Computed properties of ZrW2Cr3N6 (P312)

ZrW2Cr3N6 was derived from ZrW2Mo3N6 (P312; itself made from MoN by substitution) by replacing Mo by Cr.

Structure relaxed by PBEsol in the program VASP. Also run on that structure: the hybrid sX-LDA (VASP) and r2SCAN (Quantum ESPRESSO). Relaxed separately: the machine-learned potential MACE-MPA-0.

Computing times, on virtual CPUs of a shared Intel Xeon server
Method | k-points | One run
PBEsol (VASP) | 8×8×6 | not given
r2SCAN (Quantum ESPRESSO) | 8×8×6 | 23 min on 16 CPUs
MS-PBEl (VASP) | 8×8×6 | not given
sX-LDA (VASP) | 4×4×3 | not given
HSE06 (VASP) | 4×4×3 | not given
MACE-MPA-0 | n/a | under 1 s on 1 CPU
PBEsol+DMFT (w2dynamics) | 10×10×8 | not given
One run is the wall time to compute the 12-atom cell from scratch, at fixed geometry with those k-points, plus any analysis of its bands, orbitals and charges, which differs between methods. DMFT's k-points and times are for primitive cells, which can have fewer atoms, and one run covers its bands and all the iterations of its loop.

A machine-learned potential finds that this structure, once disturbed, distorts and gains at least 10 meV per atom. sX-LDA is the LDA with full exact exchange under Thomas-Fermi (exponential) screening. This is VASP's form of it, with one range for all crystals, so its errors needn't be those of other published forms. The density of states is a broadened average over interpolated bands, and can be 20% or more from the value at the Fermi level itself. The spins were started parallel, and another order may lie lower.

The crystal is trigonal (P312). Its primitive cell in POSCAR format:
ZrW2Cr3N6
1.0
4.8717 0 0
-2.4358 4.219 0
0 0 5.4636
N Zr Cr W
6 1 3 2
Direct
0.3375 0.9916 0.2623
0.3375 0.3459 0.7377
0.6541 0.6625 0.2623
0.6541 0.9916 0.7377
0.0084 0.3459 0.2623
0.0084 0.6625 0.7377
0 0 0
0 0 0.5
0.3333 0.6667 0
0.3333 0.6667 0.5
0.6667 0.3333 0
0.6667 0.3333 0.5

Property | Method and value
Formation energy (eV/atom) | PBEsol gives −0.687, MACE-MPA-0 gives −0.497
Spin moment per atom (μB) | PBEsol gives 0.11, sX-LDA gives 0.53, r2SCAN gives 0.48
Volume per atom (Å³) | PBEsol gives 9.36, MACE-MPA-0 gives 9.65
Bulk modulus (GPa) | MACE-MPA-0 gives 305
Density of states within 0.4 eV of E_F (states/eV per atom) | PBEsol gives 0.57, r2SCAN gives 0.38

It has no band gap in PBEsol, and the states at the Fermi level are mainly Cr d. Dynamical mean-field theory (PBEsol+DMFT in w2dynamics; U = 5.7 eV and J = 0.7 eV on Cr d; a static U of 6 eV on N p) describes the paramagnet at 600 K. Such results depend on U and J, and some true Mott insulators stay metals. The paramagnet is a metal whose quasiparticles are damped, so its mass enhancement is rough. It has a mass enhancement of 2.0 and unscreened d moments of up to 1.4 μB.

At 0 K, MACE-MPA-0 finds no imaginary vibration in a supercell of 48 atoms.